Tetragonal Y2Ag3 from first principles

Y2Ag3 was modelled from Sc2Ag3 (I4/mmm) by replacing Sc by Y.

How was it computed?
The geometry is from r2SCAN (our DFT code, 500 eV cutoff) under symmetry constraints. Values from the hybrid HSE06 (our DFT code) follow a separate relaxation.

Computing times, on virtual CPUs of a shared AMD EPYC server
Method | k-points | One run
r2SCAN (our DFT code) | 10×10×10 | 49 s on 1 CPU
r2SCAN+D3(BJ)-ATM (our DFT code) | 10×10×10 | 44 s on 1 CPU
HSE06 (our DFT code) | 8×8×8 | 40 s on 8 CPUs
HISS (our DFT code) | 8×8×8 | 50 s on 8 CPUs
One run is the wall time to compute the 5-atom cell from scratch, at fixed geometry with those k-points, plus any analysis of its bands, orbitals and charges, which differs between methods.

The plasma energy is the unscreened one, from the bands' slopes on the Fermi surface, which was sampled on a fine grid of its own, and not on the k-mesh. It is not the plasmon's energy, which is shifted by transitions between bands. Among metals that have been measured, Drude fits to optical data mostly come within 10% of such values for simple and noble metals. They are up to about 40% lower for transition metals and their compounds, and lower still for strongly correlated ones. The mean over directions is a root mean square. The resistivity is only the part that phonons cause in a perfect, ordered crystal, by the Boltzmann equation with harmonic phonons and no thermal expansion. In tests, half of 74 compounds measured 1.1 to 2 times r2SCAN's value, or 1.2 to 2.1 times PBEsol's, in part from their defects. A quarter measured more, carbides often several times as much, and a few about a third less than was computed. The mean over directions is the inverse of the mean conductivity, and is near a polycrystal's value. HSE06 tends to make a metal's bands too wide and its moments too large, so a GGA is often nearer to measurement.

What does the calculation predict?
Formation energy (eV/atom): r2SCAN gives −0.314, HSE06 gives −0.329
Volume per atom (Å³): r2SCAN gives 22.33, HSE06 gives 22.70
Resistivity from phonons at 300 K (mean over directions), in μΩ cm: r2SCAN gives 24.7
Drude plasma energy (mean over directions), in eV: r2SCAN gives 4.29

It has no band gap in r2SCAN. It has none in HSE06 or HISS either. GAM in the program VASP disagrees on the formation energy, giving −0.114 eV/atom. Local-orbital LDA in the program SIESTA disagrees on the volume per atom, giving 20.46 Å³.

What is known of its stability?
At 0 K, r2SCAN finds no imaginary vibration in a supercell of 320 atoms.

Where are the atoms?
The crystal is tetragonal (I4/mmm). Its primitive cell in fractional coordinates:
a, b, c = 3.669, 3.669, 8.692 Å; α, β, γ = 102.18°, 77.82°, 90°
Y 0.3922 0.6078 0.2156
Y 0.6078 0.3922 0.7844
Ag 0 0 0
Ag 0.2074 0.7926 0.5852
Ag 0.7926 0.2074 0.4148